Computed properties of FeNbTe4 (P2/m)

This crystal was modelled from FeNbS4 (P2/m; itself made from VSe2 by substitution) by replacing S by Te.

We optimised the atoms and lattice with plane-wave rev-vdW-DF2 in VASP, keeping the symmetry. We then ran r2SCAN (VASP) on the result.

Computing times, on virtual CPUs of a shared server
Method | k-points | One run
rev-vdW-DF2 (VASP) | 7×11×7 | 3.4 min on 12 CPUs
r2SCAN (VASP) | 7×11×7 | 6.3 min on 12 CPUs
One run is the wall time to compute the 6-atom cell from scratch, at fixed geometry with those k-points, plus any analysis of its bands, orbitals and charges, which differs between methods.

A machine-learned potential finds that this structure, once disturbed, distorts and gains at least 74 meV per atom. The density of states is a broadened average over interpolated bands, and can be 20% or more from the value at the Fermi level itself. The spins were started parallel, and another order may lie lower.

Property | rev-vdW-DF2 | r2SCAN
Formation energy (eV/atom) | −0.189 | n/a
Spin moment per atom (μB) | 0.10 | 0.37
Volume per atom (Å³) | 25.44 | n/a
Density of states at E_F (states/eV per atom) | 0.55 | 0.57

It has no band gap in rev-vdW-DF2, and the states at the Fermi level are mainly Fe d and Te p. LDA in the program GPAW has no result, as it didn't converge within the allowed steps.

data_FeNbTe4
_symmetry_space_group_name_H-M 'P2/m'
_symmetry_Int_Tables_number 10
_cell_length_a 6.159
_cell_length_b 3.656
_cell_length_c 6.779
_cell_angle_alpha 90
_cell_angle_beta 90.6
_cell_angle_gamma 90
loop_
_atom_site_label
_atom_site_fract_x
_atom_site_fract_y
_atom_site_fract_z
Te1 0.6843 0 0.2648
Te2 0.1451 0.5 0.2421
Fe1 0 0 0
Nb1 0.5 0.5 0